Relaxed structures: PdNi2

Films of PdNi2 with (100) faces were cut to different thicknesses. Each has the bulk's composition, and bare surfaces. Indices refer to the conventional cell of the ordered crystal (Immm). On the cubic axes of the simpler crystal in which Ni and Pd aren't told apart, (100) is of the type {110}. The in-plane lattice was held at the bulk's, and all atoms relaxed.

The (100) surface of PdNi2 (Immm), 3.9 Å film, spin-polarized, relaxed in PBEsol (VASP):
9
Lattice="7.7762 0 0 0 3.5183 0 0 0 15.6094" pbc="T T F"
Pd 0 1.759 6.473
Ni 2.527 1.759 6.656
Ni 5.249 1.759 6.656
Ni 1.296 0 7.805
Pd 3.888 0 7.805
Ni 6.48 0 7.805
Ni 2.527 1.759 8.953
Ni 5.249 1.759 8.953
Pd 0 1.759 9.136

The (100) surface of PdNi2 (Immm), 5.2 Å film, spin-polarized, relaxed in PBEsol (VASP):
12
Lattice="7.7762 0 0 0 3.5183 0 0 0 16.9141" pbc="T T F"
Pd 0 1.759 6.501
Ni 2.519 1.759 6.669
Ni 5.257 1.759 6.669
Pd 3.888 0 7.709
Ni 1.316 0 7.819
Ni 6.461 0 7.819
Ni 2.572 1.759 9.096
Ni 5.204 1.759 9.096
Pd 0 1.759 9.205
Ni 1.369 0 10.245
Ni 6.407 0 10.245
Pd 3.888 0 10.413

The (100) surface of PdNi2 (Immm), 6.5 Å film, spin-polarized, relaxed in PBEsol (VASP):
15
Lattice="7.7762 0 0 0 3.5183 0 0 0 18.2188" pbc="T T F"
Pd 0 1.759 6.495
Ni 2.522 1.759 6.691
Ni 5.254 1.759 6.691
Pd 3.888 0 7.734
Ni 1.327 0 7.807
Ni 6.449 0 7.807
Pd 0 1.759 9.109
Ni 2.554 1.759 9.109
Ni 5.222 1.759 9.109
Ni 1.327 0 10.412
Ni 6.449 0 10.412
Pd 3.888 0 10.484
Ni 2.522 1.759 11.527
Ni 5.254 1.759 11.527
Pd 0 1.759 11.724
